Relaxed structures: Sr2ZnNSb

In Sr2ZnNSb, every Sr atom was replaced by Ca or Pb. Each began in the structure of Sr2ZnNSb, and the atoms and the lattice relaxed within its symmetry.

Ca2ZnNSb (P21/m), held on the lattice of Sr2ZnNSb, relaxed in PBEsol (VASP):
{"group": "P2_1/m", "cell": {"a": 7.05, "b": 4.166, "c": 8.738, "beta": 108.38}, "sites": [["Ca", "2e", 0.1793, 0.75, 0.9654], ["Ca", "2e", 0.1865, 0.75, 0.3533], ["N", "2e", 0.1594, 0.25, 0.1655], ["Sb", "2e", 0.3152, 0.25, 0.6979], ["Zn", "2e", 0.4465, 0.25, 0.2346]]}
